Relaxed structures: Ta2Nb5C7

The Nb and Ta atoms of Ta2Nb5C7 were arranged in different patterns on the sites that they share. All patterns used one cell of 14 atoms with 7 of these sites, and the atoms and the lattice relaxed.

Ta2Nb5C7 (C2/m), C2/m order with 33% unlike pairs, relaxed in PBEsol (VASP):
{"group": "C2/m", "cell": {"a": 10.431, "b": 3.14, "c": 9.442, "beta": 95.67}, "sites": [["C", "2c", 0, 0, 0.5], ["C", "4i", 0.0715, 0.5, 0.7851], ["C", "4i", 0.1428, 0, 0.0712], ["C", "4i", 0.2156, 0.5, 0.3586], ["Nb", "2b", 0, 0.5, 0], ["Nb", "4i", 0.0722, 0, 0.2847], ["Nb", "4i", 0.2143, 0, 0.8576], ["Ta", "4i", 0.1421, 0.5, 0.5716]]}

Ta2Nb5C7 (C2/m), C2/m order with 48% unlike pairs, relaxed in PBEsol (VASP):
{"group": "C2/m", "cell": {"a": 10.432, "b": 3.141, "c": 9.441, "beta": 95.67}, "sites": [["C", "2b", 0, 0.5, 0], ["C", "4i", 0.07, 0, 0.285], ["C", "4i", 0.1428, 0.5, 0.5723], ["C", "4i", 0.2128, 0, 0.8563], ["Nb", "2c", 0, 0, 0.5], ["Nb", "4i", 0.144, 0, 0.072], ["Nb", "4i", 0.2138, 0.5, 0.3575], ["Ta", "4i", 0.0716, 0.5, 0.7861]]}

Ta2Nb5C7 (C2/m), C2/m order with 38% unlike pairs, relaxed in PBEsol (VASP):
{"group": "C2/m", "cell": {"a": 10.432, "b": 3.14, "c": 9.441, "beta": 95.68}, "sites": [["C", "2d", 0, 0.5, 0.5], ["C", "4i", 0.0729, 0, 0.7862], ["C", "4i", 0.1444, 0.5, 0.0713], ["C", "4i", 0.2144, 0, 0.3564], ["Nb", "2a", 0, 0, 0], ["Nb", "4i", 0.0703, 0.5, 0.2856], ["Nb", "4i", 0.1424, 0, 0.5704], ["Ta", "4i", 0.2142, 0.5, 0.8564]]}
